Relaxed structures: Ca2Au3Bi

In Ca2Au3Bi, one Ca atom in 12 (next to 12 Au and 2 Ca) was replaced by Na, Sc or Ti. All runs used one cell of 36 atoms, in which the atoms and the lattice relaxed.

Na substituting for Ca (next to 12 Au and 2 Ca) in Ca2Au3Bi (P6/mmm), 1 in 12, relaxed in r2SCAN:
{"group": "P6/mmm", "cell": {"a": 9.65, "c": 10.792}, "sites": [["Au", "6m", 0.1624, 0.3249, 0.5], ["Au", "12o", 0.1626, 0.3252, 0.1718], ["Bi", "2d", "1/3", "2/3", 0.5], ["Bi", "4h", "1/3", "2/3", 0.165], ["Ca", "2e", 0, 0, 0.3313], ["Ca", "3f", 0, 0.5, 0], ["Ca", "6i", 0, 0.5, 0.3339], ["Na", "1a", 0, 0, 0]]}

Na substituting for Ca (next to 12 Au and 2 Ca) in Ca2Au3Bi (P6/mmm), 1 in 12, relaxed in PBEsol:
{"group": "P6/mmm", "cell": {"a": 9.581, "c": 10.578}, "sites": [["Au", "6m", 0.1629, 0.3258, 0.5], ["Au", "12o", 0.1631, 0.3262, 0.1738], ["Bi", "2d", "1/3", "2/3", 0.5], ["Bi", "4h", "1/3", "2/3", 0.1658], ["Ca", "2e", 0, 0, 0.3321], ["Ca", "3f", 0, 0.5, 0], ["Ca", "6i", 0, 0.5, 0.3343], ["Na", "1a", 0, 0, 0]]}

Sc substituting for Ca (next to 12 Au and 2 Ca) in Ca2Au3Bi (P6/mmm), 1 in 12, relaxed in r2SCAN:
{"group": "P6/mmm", "cell": {"a": 9.646, "c": 10.664}, "sites": [["Au", "6m", 0.1622, 0.3243, 0.5], ["Au", "12o", 0.1616, 0.3233, 0.1481], ["Bi", "2d", "1/3", "2/3", 0.5], ["Bi", "4h", "1/3", "2/3", 0.172], ["Ca", "2e", 0, 0, 0.3303], ["Ca", "3f", 0, 0.5, 0], ["Ca", "6i", 0, 0.5, 0.3326], ["Sc", "1a", 0, 0, 0]]}

Sc substituting for Ca (next to 12 Au and 2 Ca) in Ca2Au3Bi (P6/mmm), 1 in 12, relaxed in PBEsol:
{"group": "P6/mmm", "cell": {"a": 9.572, "c": 10.469}, "sites": [["Au", "6m", 0.1626, 0.3253, 0.5], ["Au", "12o", 0.1621, 0.3243, 0.1478], ["Bi", "2d", "1/3", "2/3", 0.5], ["Bi", "4h", "1/3", "2/3", 0.171], ["Ca", "2e", 0, 0, 0.3295], ["Ca", "3f", 0, 0.5, 0], ["Ca", "6i", 0, 0.5, 0.3319], ["Sc", "1a", 0, 0, 0]]}

Ti substituting for Ca (next to 12 Au and 2 Ca) in Ca2Au3Bi (P6/mmm), 1 in 12, spin-polarized, relaxed in r2SCAN:
{"group": "P6/mmm", "cell": {"a": 9.635, "c": 10.642}, "sites": [["Au", "6m", 0.162, 0.324, 0.5], ["Au", "12o", 0.1616, 0.3233, 0.145], ["Bi", "2d", "1/3", "2/3", 0.5], ["Bi", "4h", "1/3", "2/3", 0.1726], ["Ca", "2e", 0, 0, 0.3244], ["Ca", "3f", 0, 0.5, 0], ["Ca", "6i", 0, 0.5, 0.3324], ["Ti", "1a", 0, 0, 0]]}

Ti substituting for Ca (next to 12 Au and 2 Ca) in Ca2Au3Bi (P6/mmm), 1 in 12, spin-polarized, relaxed in PBEsol:
{"group": "P6/mmm", "cell": {"a": 9.553, "c": 10.462}, "sites": [["Au", "6m", 0.1626, 0.3253, 0.5], ["Au", "12o", 0.1618, 0.3237, 0.1431], ["Bi", "2d", "1/3", "2/3", 0.5], ["Bi", "4h", "1/3", "2/3", 0.1727], ["Ca", "2e", 0, 0, 0.327], ["Ca", "3f", 0, 0.5, 0], ["Ca", "6i", 0, 0.5, 0.332], ["Ti", "1a", 0, 0, 0]]}
